Orthorhombic Ba2LaGaTe5 from first principles

Ba2LaGaTe5 was built from Ba2YGaTe5 (Cmc21) by replacing Y by La.

How was it computed?
The geometry is from LDA (VASP, 450 eV cutoff) under symmetry constraints. Single-point runs followed with the hybrid PBE0 (VASP). Values from the machine-learned potential SevenNet-l3i5 follow a separate relaxation.

Computing times, on virtual CPUs of a shared server
Method | k-points | One run
LDA (VASP) | 5×5×2 | 5.1 min on 8 CPUs
PBE0 (VASP) | 3×3×1 | 5.5 min on 16 CPUs
SevenNet-l3i5 | n/a | under 1 s on 1 CPU
One run is the wall time to compute the 18-atom cell from scratch, at fixed geometry with those k-points, plus any analysis of its bands, orbitals and charges, which differs between methods.

Spin-orbit coupling is left out of the properties listed below, though the crystal holds Te.

Where are the atoms?
{"space_group": "Cmc21 (No. 36)", "abc_angstrom": [4.502, 20.035, 13.787], "angles": [90, 90, 90], "sites": [["Ga", "4a", 0, 0.5596, 0.4267], ["La", "4a", 0, 0.2046, 0.518], ["Te", "4a", 0, 0.6421, 0.0034], ["Te", "4a", 0, 0.2955, 0.1737], ["Te", "4a", 0, 0.6851, 0.3556], ["Te", "4a", 0, 0.4982, 0.262], ["Te", "4a", 0, 0.0405, 0.5359], ["Ba", "4a", 0, 0.1233, 0.8225], ["Ba", "4a", 0, 0.118, 0.1818]]}

La has 6 Te at 3.08 to 3.30 Å; Ga has 4 Te at 2.58 to 2.74 Å.

What is known of its stability?
At 0 K, SevenNet-l3i5 finds no imaginary vibration in a supercell of 36 atoms.

What does the calculation predict?
Property | LDA | PBE0 | SevenNet-l3i5
Band gap (eV) | 0.21 | 1.55 | n/a
Formation energy (eV/atom) | −1.309 | n/a | −1.366
Volume per atom (Å³) | 34.54 | n/a | 38.38
Bulk modulus (GPa) | n/a | n/a | 23

The LDA gap is so narrow that the bands may be crossed or inverted.